K2Li3I5 (C2/m)

The starting structure is a calculated one from the Alexandria database (agm002156934).

Method
We optimised the atoms and lattice with plane-wave HSE06 in our DFT code, keeping the symmetry. For comparison we relaxed it with r2SCAN (our DFT code).

Computing times, on virtual CPUs of a shared AMD EPYC server
Method | k-points | One run
HSE06 (our DFT code) | 6×6×6 | 55 s on 12 CPUs
HSE06 (VASP) | 4×4×4 | not given
r2SCAN (our DFT code) | 6×6×6 | 82 s on 2 CPUs
r2SCAN+D3(BJ) (our DFT code) | 6×6×6 | 74 s on 1 CPU
One run is the wall time to compute the 10-atom cell from scratch, at fixed geometry with those k-points, plus any analysis of its bands, orbitals and charges, which differs between methods. Semilocal runs correct the energies, forces and stresses of HSE06 (VASP) for a coarse k-mesh, and a single run's time leaves them out.

Spin-orbit coupling is left out of the properties listed below, though the crystal holds I. The formation energy's elemental references include the I2 molecule.

Structure
The crystal is monoclinic (C2/m). Its primitive cell in JSON:
{"lattice_angstrom": [[0.0, -4.5754, 0.0], [3.6222, 2.2877, 6.9315], [-7.4722, 2.2877, 6.9895]], "species": ["Li", "Li", "Li", "K", "K", "I", "I", "I", "I", "I"], "fractional": [[0.0, 0.0, 0.0], [0.5633, 0.8223, 0.3043], [0.4367, 0.1777, 0.6957], [0.8216, 0.3872, 0.2561], [0.1784, 0.6128, 0.7439], [0.5, 0.5, 0.5], [0.8433, 0.9816, 0.705], [0.1567, 0.0184, 0.295], [0.6048, 0.2774, 0.9323], [0.3952, 0.7226, 0.0677]]}

Properties
Property | Method and value
Band gap (eV) | HSE06 gives 4.91, r2SCAN gives 4.65
Formation energy (eV/atom) | HSE06 gives −1.515, r2SCAN gives −1.625
Volume per atom (Å³) | HSE06 gives 35.28, r2SCAN gives 34.92

In HSE06 the gap is direct; the valence edge is mainly I p; the conduction edge is mainly I s. Local-orbital LDA in the program SIESTA disagrees on the volume per atom, giving 31.30 Å³. HLE17 in the program VASP has no result, as it failed a test of convergence. The hybrid DD-RSH-CAM+SOC in our DFT code has no result, as it needs a permittivity, and no sound one was reached.

Stability
At 0 K, PBEsol in our DFT code finds no imaginary vibration at the zone centre.